Relaxed structures: CuSbCl2I2

Hydrostatic pressure was applied to CuSbCl2I2. The atoms and the lattice relaxed at each pressure.

CuSbCl2I2 (P3m1), at 1 GPa, relaxed in PBE+D3(BJ) (GPAW) (doubtful):
{"group": "P3m1", "cell": {"a": 4.099, "c": 11.081}, "sites": [["Cl", "1a", 0, 0, 0.3617], ["Cl", "1c", "2/3", "1/3", 0.87], ["Cu", "1a", 0, 0, 0.9992], ["I", "1b", "1/3", "2/3", 0.1155], ["I", "1b", "1/3", "2/3", 0.6622], ["Sb", "1c", "2/3", "1/3", 0.4913]]}

CuSbCl2I2 (P3m1), at 2 GPa, relaxed in PBE+D3(BJ) (GPAW):
{"group": "P3m1", "cell": {"a": 4.052, "c": 11.01}, "sites": [["Cl", "1a", 0, 0, 0.3576], ["Cl", "1c", "2/3", "1/3", 0.8721], ["Cu", "1a", 0, 0, 0.9976], ["I", "1b", "1/3", "2/3", 0.1188], ["I", "1b", "1/3", "2/3", 0.6638], ["Sb", "1c", "2/3", "1/3", 0.49]]}

CuSbCl2I2 (P3m1), at 3 GPa, relaxed in PBE+D3(BJ) (GPAW) (doubtful):
{"group": "P3m1", "cell": {"a": 4.005, "c": 10.981}, "sites": [["Cl", "1a", 0, 0, 0.3541], ["Cl", "1c", "2/3", "1/3", 0.8738], ["Cu", "1a", 0, 0, 0.996], ["I", "1b", "1/3", "2/3", 0.1213], ["I", "1b", "1/3", "2/3", 0.6656], ["Sb", "1c", "2/3", "1/3", 0.4893]]}
